In5AlN3Sb3 (Pm)

In5AlN3Sb3 was modelled from Ga5AlN3Sb3 (Pm; itself made from GaSb by substitution) by replacing Ga by In.

Method
Structure relaxed by PBE in the program VASP. Relaxed separately: the machine-learned potential PET-OMAD-S.

Computing times, on virtual CPUs of a shared server
Method | k-points | One run
PBE (VASP) | 4×10×3 | 5.6 min on 2 CPUs
r2SCAN (VASP) | 4×10×3 | 3.9 min on 8 CPUs
PET-OMAD-S | n/a | under 1 s on 1 CPU
One run is the wall time to compute the 12-atom cell from scratch, at fixed geometry with those k-points, plus any analysis of its bands, orbitals and charges, which differs between methods.

An atom moved by 0.8 Å as the cell relaxed, so its bonds may not be those that it was built with. A machine-learned potential finds that this structure, once disturbed, distorts and gains at least 29 meV per atom. The density of states is a broadened average over interpolated bands, and can be 20% or more from the value at the Fermi level itself.

Structure
The crystal is monoclinic (Pm). Its primitive cell in POSCAR format:
In5AlN3Sb3
1.0
-0.5951 8.1353 0
0 0 -3.3655
-10.838 -0.5492 0
N Al In Sb
3 1 5 3
Direct
0.4181 0 0.0601
0.0404 0 0.833
0.7453 0.5 0.0623
0.5136 0.5 0.0262
0.8338 0 0.9565
0.3345 0 0.2475
0.8883 0 0.6357
0.7947 0.5 0.2603
0.2042 0.5 0.8395
0.5869 0 0.4268
0.0955 0.5 0.3876
0.5448 0.5 0.7645

Properties
Property | PBE | PET-OMAD-S
Formation energy (eV/atom) | 0.089 | 0.047
Volume per atom (Å³) | 24.82 | 23.06
Density of states within 0.4 eV of E_F (states/eV per atom) | 0.22 | n/a

It has no band gap in PBE.

Stability
At 0 K, PET-OMAD-S finds it unstable, with imaginary vibration at the zone centre (down to 26i cm⁻¹). In PBE it is unstable against its elements.